Relaxed structures: RhNi

In RhNi, every Ni atom was replaced by Cu or Pd. Each began in the structure of RhNi, and the atoms and the lattice relaxed within its symmetry.

RhNi (P4/mmm), relaxed in r2SCAN (our DFT code):
{"group": "P4/mmm", "cell": {"a": 2.632, "c": 3.51}, "sites": [["Ni", "1a", 0, 0, 0], ["Rh", "1d", 0.5, 0.5, 0.5]]}

RhNi (P4/mmm), relaxed in r2SCAN+rVV10 (VASP):
{"group": "P4/mmm", "cell": {"a": 2.627, "c": 3.502}, "sites": [["Ni", "1a", 0, 0, 0], ["Rh", "1d", 0.5, 0.5, 0.5]]}

RhNi (P4/mmm), relaxed in vdW-DF2 (SIESTA):
{"group": "P4/mmm", "cell": {"a": 2.741, "c": 3.656}, "sites": [["Ni", "1a", 0, 0, 0], ["Rh", "1d", 0.5, 0.5, 0.5]]}

RhCu (P4/mmm), spin-polarized, relaxed in r2SCAN (our DFT code):
{"group": "P4/mmm", "cell": {"a": 2.668, "c": 3.612}, "sites": [["Cu", "1a", 0, 0, 0], ["Rh", "1d", 0.5, 0.5, 0.5]]}

RhCu (P4/mmm), spin-polarized, relaxed in PBEsol (our DFT code):
{"group": "P4/mmm", "cell": {"a": 2.626, "c": 3.657}, "sites": [["Cu", "1a", 0, 0, 0], ["Rh", "1d", 0.5, 0.5, 0.5]]}

RhCu (P4/mmm), spin-polarized, relaxed in LDA (VASP):
{"group": "P4/mmm", "cell": {"a": 2.602, "c": 3.633}, "sites": [["Cu", "1a", 0, 0, 0], ["Rh", "1d", 0.5, 0.5, 0.5]]}

RhCu (P4/mmm), spin-polarized, relaxed in r2SCAN+rVV10 (VASP):
{"group": "P4/mmm", "cell": {"a": 2.664, "c": 3.603}, "sites": [["Cu", "1a", 0, 0, 0], ["Rh", "1d", 0.5, 0.5, 0.5]]}

RhCu (P4/mmm), spin-polarized, relaxed in vdW-DF2 (SIESTA):
{"group": "P4/mmm", "cell": {"a": 2.736, "c": 3.921}, "sites": [["Cu", "1a", 0, 0, 0], ["Rh", "1d", 0.5, 0.5, 0.5]]}

RhPd (P4/mmm), relaxed in r2SCAN (our DFT code):
{"group": "P4/mmm", "cell": {"a": 2.735, "c": 3.822}, "sites": [["Pd", "1a", 0, 0, 0], ["Rh", "1d", 0.5, 0.5, 0.5]]}

RhPd (P4/mmm), relaxed in LDA (VASP):
{"group": "P4/mmm", "cell": {"a": 2.693, "c": 3.782}, "sites": [["Pd", "1a", 0, 0, 0], ["Rh", "1d", 0.5, 0.5, 0.5]]}

RhPd (P4/mmm), relaxed in vdW-DF2 (SIESTA):
{"group": "P4/mmm", "cell": {"a": 2.852, "c": 3.998}, "sites": [["Pd", "1a", 0, 0, 0], ["Rh", "1d", 0.5, 0.5, 0.5]]}

RhPd (P4/mmm), held on the lattice of RhNi, relaxed in r2SCAN (our DFT code):
{"group": "P4/mmm", "cell": {"a": 2.632, "c": 3.51}, "sites": [["Pd", "1a", 0, 0, 0], ["Rh", "1d", 0.5, 0.5, 0.5]]}

RhPd (P4/mmm), held on the lattice of RhNi, relaxed in PBEsol (our DFT code):
{"group": "P4/mmm", "cell": {"a": 2.613, "c": 3.519}, "sites": [["Pd", "1a", 0, 0, 0], ["Rh", "1d", 0.5, 0.5, 0.5]]}

RhPd (P4/mmm), held on the lattice of RhNi, relaxed in LDA (VASP):
{"group": "P4/mmm", "cell": {"a": 2.591, "c": 3.492}, "sites": [["Pd", "1a", 0, 0, 0], ["Rh", "1d", 0.5, 0.5, 0.5]]}

RhPd (P4/mmm), held on the lattice of RhNi, relaxed in r2SCAN+rVV10 (VASP):
{"group": "P4/mmm", "cell": {"a": 2.627, "c": 3.502}, "sites": [["Pd", "1a", 0, 0, 0], ["Rh", "1d", 0.5, 0.5, 0.5]]}

RhPd (P4/mmm), held on the lattice of RhNi, relaxed in vdW-DF2 (SIESTA):
{"group": "P4/mmm", "cell": {"a": 2.741, "c": 3.656}, "sites": [["Pd", "1a", 0, 0, 0], ["Rh", "1d", 0.5, 0.5, 0.5]]}
